Relaxed structures: ZrSi3O8

Biaxial strain was applied to ZrSi3O8 in the (100) plane. Positive strain is tensile. Indices refer to the conventional cell of the ordered crystal (Fmm2). The atoms and the rest of the lattice relaxed, so that the only stress is the imposed one.

ZrSi3O8 (Fmm2), unstable to distortion according to a learned potential, relaxed in AM05 (SIESTA):
{"group": "Fmm2", "cell": {"a": 5.487, "b": 13.049, "c": 13.953}, "sites": [["O", "8b", 0.25, 0.25, 0.0158], ["O", "8c", 0, 0.1028, 0.0969], ["O", "8c", 0, 0.1217, 0.9044], ["O", "8d", 0.2345, 0, 0.2335], ["Si", "4a", 0, 0, 0.1627], ["Si", "8c", 0, 0.1822, 0.0066], ["Zr", "4a", 0, 0, 0.8229]]}

ZrSi3O8 (Fmm2), -1.5% biaxial strain in the (100) plane, relaxed in r2SCAN (VASP):
{"group": "Fmm2", "cell": {"a": 5.531, "b": 12.731, "c": 13.745}, "sites": [["O", "8b", 0.25, 0.25, 0.0162], ["O", "8c", 0, 0.1029, 0.0964], ["O", "8c", 0, 0.1243, 0.9044], ["O", "8d", 0.2316, 0, 0.233], ["Si", "4a", 0, 0, 0.1632], ["Si", "8c", 0, 0.1845, 0.0076], ["Zr", "4a", 0, 0, 0.8215]]}

ZrSi3O8 (Fmm2), -1.5% biaxial strain in the (100) plane, relaxed in PBEsol (VASP):
{"group": "Fmm2", "cell": {"a": 5.55, "b": 12.779, "c": 13.756}, "sites": [["O", "8b", 0.25, 0.25, 0.4843], ["O", "8c", 0, 0.1033, 0.9031], ["O", "8c", 0, 0.1238, 0.0962], ["O", "8d", 0.232, 0, 0.7662], ["Si", "4a", 0, 0, 0.8364], ["Si", "8c", 0, 0.1844, 0.9928], ["Zr", "4a", 0, 0, 0.1785]]}

ZrSi3O8 (Fmm2), +1.5% biaxial strain in the (100) plane, relaxed in r2SCAN (VASP):
{"group": "Fmm2", "cell": {"a": 5.365, "b": 13.118, "c": 14.164}, "sites": [["O", "8b", 0.25, 0.25, 0.0152], ["O", "8c", 0, 0.1008, 0.0948], ["O", "8c", 0, 0.1191, 0.9086], ["O", "8d", 0.2351, 0, 0.2313], ["Si", "4a", 0, 0, 0.1605], ["Si", "8c", 0, 0.181, 0.0079], ["Zr", "4a", 0, 0, 0.8237]]}

ZrSi3O8 (Fmm2), +1.5% biaxial strain in the (100) plane, relaxed in PBEsol (VASP):
{"group": "Fmm2", "cell": {"a": 5.381, "b": 13.168, "c": 14.175}, "sites": [["O", "8b", 0.25, 0.25, 0.0148], ["O", "8c", 0, 0.1011, 0.0952], ["O", "8c", 0, 0.1185, 0.908], ["O", "8d", 0.2355, 0, 0.2321], ["Si", "4a", 0, 0, 0.1609], ["Si", "8c", 0, 0.1808, 0.0075], ["Zr", "4a", 0, 0, 0.8237]]}

ZrSi3O8 (Fmm2), +3% biaxial strain in the (100) plane, relaxed in r2SCAN (VASP):
{"group": "Fmm2", "cell": {"a": 5.287, "b": 13.312, "c": 14.373}, "sites": [["O", "8b", 0.25, 0.25, 0.0148], ["O", "8c", 0, 0.0997, 0.094], ["O", "8c", 0, 0.1168, 0.9105], ["O", "8d", 0.2366, 0, 0.2308], ["Si", "4a", 0, 0, 0.1594], ["Si", "8c", 0, 0.1795, 0.008], ["Zr", "4a", 0, 0, 0.8246]]}

ZrSi3O8 (Fmm2), +3% biaxial strain in the (100) plane, relaxed in PBEsol (VASP):
{"group": "Fmm2", "cell": {"a": 5.301, "b": 13.362, "c": 14.385}, "sites": [["O", "8b", 0.25, 0.25, 0.4857], ["O", "8c", 0, 0.1, 0.9056], ["O", "8c", 0, 0.1162, 0.0901], ["O", "8d", 0.2369, 0, 0.7684], ["Si", "4a", 0, 0, 0.8403], ["Si", "8c", 0, 0.1792, 0.9924], ["Zr", "4a", 0, 0, 0.1753]]}

ZrSi3O8 (Fmm2), +3% biaxial strain in the (100) plane, relaxed in AM05 (SIESTA):
{"group": "Fmm2", "cell": {"a": 5.329, "b": 13.44, "c": 14.372}, "sites": [["O", "8b", 0.25, 0.25, 0.0146], ["O", "8c", 0, 0.1007, 0.0952], ["O", "8c", 0, 0.1165, 0.9085], ["O", "8d", 0.2376, 0, 0.2322], ["Si", "4a", 0, 0, 0.1603], ["Si", "8c", 0, 0.1789, 0.0068], ["Zr", "4a", 0, 0, 0.8249]]}

ZrSi3O8 (Fmm2), +3% biaxial strain in the (100) plane, other dimensions held, relaxed in r2SCAN (VASP):
{"group": "Fmm2", "cell": {"a": 5.447, "b": 13.312, "c": 14.373}, "sites": [["O", "8b", 0.25, 0.25, 0.0138], ["O", "8c", 0, 0.1004, 0.0946], ["O", "8c", 0, 0.1164, 0.9106], ["O", "8d", 0.234, 0, 0.2313], ["Si", "4a", 0, 0, 0.1604], ["Si", "8c", 0, 0.1806, 0.008], ["Zr", "4a", 0, 0, 0.8231]]}

ZrSi3O8 (Fmm2), +3% biaxial strain in the (100) plane, other dimensions held, relaxed in PBEsol (VASP):
{"group": "Fmm2", "cell": {"a": 5.464, "b": 13.362, "c": 14.385}, "sites": [["O", "8b", 0.25, 0.25, 0.4868], ["O", "8c", 0, 0.1007, 0.905], ["O", "8c", 0, 0.1157, 0.09], ["O", "8d", 0.2344, 0, 0.7679], ["Si", "4a", 0, 0, 0.8391], ["Si", "8c", 0, 0.1804, 0.9924], ["Zr", "4a", 0, 0, 0.1768]]}
